Relaxed structures: FePt2Ni

In FePt2Ni, one Fe atom in 8 was replaced by Mn, Co or Cu. All runs used one cell of 32 atoms, in which the atoms and the lattice relaxed.

Mn substituting for Fe in FePt2Ni (P4/mmm), 1 in 8, spin-polarized, relaxed in r2SCAN:
{"group": "I4/mmm", "cell": {"a": 7.716, "c": 14.586}, "sites": [["Fe", "2b", 0, 0, 0.5], ["Fe", "4c", 0, 0.5, 0], ["Fe", "4d", 0, 0.5, 0.25], ["Fe", "4e", 0, 0, 0.2493], ["Mn", "2a", 0, 0, 0], ["Ni", "8f", 0.25, 0.25, 0.25], ["Ni", "8h", 0.248, 0.248, 0.5], ["Pt", "16n", 0, 0.2497, 0.3748], ["Pt", "16n", 0, 0.2516, 0.1262]]}

Mn substituting for Fe in FePt2Ni (P4/mmm), 1 in 8, spin-polarized, relaxed in PBEsol:
{"group": "I4/mmm", "cell": {"a": 7.627, "c": 14.554}, "sites": [["Fe", "2b", 0, 0, 0.5], ["Fe", "4c", 0, 0.5, 0], ["Fe", "4d", 0, 0.5, 0.25], ["Fe", "4e", 0, 0, 0.2495], ["Mn", "2a", 0, 0, 0], ["Ni", "8f", 0.25, 0.25, 0.25], ["Ni", "8h", 0.2481, 0.2481, 0.5], ["Pt", "16n", 0, 0.2498, 0.3748], ["Pt", "16n", 0, 0.251, 0.1257]]}

Co substituting for Fe in FePt2Ni (P4/mmm), 1 in 8, spin-polarized, relaxed in r2SCAN:
{"group": "I4/mmm", "cell": {"a": 7.72, "c": 14.494}, "sites": [["Co", "2a", 0, 0, 0], ["Fe", "2b", 0, 0, 0.5], ["Fe", "4c", 0, 0.5, 0], ["Fe", "4d", 0, 0.5, 0.25], ["Fe", "4e", 0, 0, 0.2493], ["Ni", "8f", 0.25, 0.25, 0.25], ["Ni", "8h", 0.2488, 0.2488, 0.5], ["Pt", "16n", 0, 0.2494, 0.375], ["Pt", "16n", 0, 0.2509, 0.1249]]}

Co substituting for Fe in FePt2Ni (P4/mmm), 1 in 8, spin-polarized, relaxed in PBEsol:
{"group": "I4/mmm", "cell": {"a": 7.622, "c": 14.496}, "sites": [["Co", "2a", 0, 0, 0], ["Fe", "2b", 0, 0, 0.5], ["Fe", "4c", 0, 0.5, 0], ["Fe", "4d", 0, 0.5, 0.25], ["Fe", "4e", 0, 0, 0.2499], ["Ni", "8f", 0.25, 0.25, 0.25], ["Ni", "8h", 0.2492, 0.2492, 0], ["Pt", "16n", 0, 0.2497, 0.3752], ["Pt", "16n", 0, 0.25, 0.125]]}

Cu substituting for Fe in FePt2Ni (P4/mmm), 1 in 8, spin-polarized, relaxed in r2SCAN:
{"group": "I4/mmm", "cell": {"a": 7.708, "c": 14.525}, "sites": [["Cu", "2a", 0, 0, 0], ["Fe", "2b", 0, 0, 0.5], ["Fe", "4c", 0, 0.5, 0], ["Fe", "4d", 0, 0.5, 0.25], ["Fe", "4e", 0, 0, 0.249], ["Ni", "8f", 0.25, 0.25, 0.25], ["Ni", "8h", 0.2482, 0.2482, 0.5], ["Pt", "16n", 0, 0.2493, 0.3749], ["Pt", "16n", 0, 0.2511, 0.1255]]}

Cu substituting for Fe in FePt2Ni (P4/mmm), 1 in 8, spin-polarized, relaxed in PBEsol:
{"group": "I4/mmm", "cell": {"a": 7.624, "c": 14.5}, "sites": [["Cu", "2a", 0, 0, 0], ["Fe", "2b", 0, 0, 0.5], ["Fe", "4c", 0, 0.5, 0], ["Fe", "4d", 0, 0.5, 0.25], ["Fe", "4e", 0, 0, 0.249], ["Ni", "8f", 0.25, 0.25, 0.25], ["Ni", "8h", 0.2474, 0.2474, 0.5], ["Pt", "16n", 0, 0.2494, 0.3749], ["Pt", "16n", 0, 0.2512, 0.1256]]}
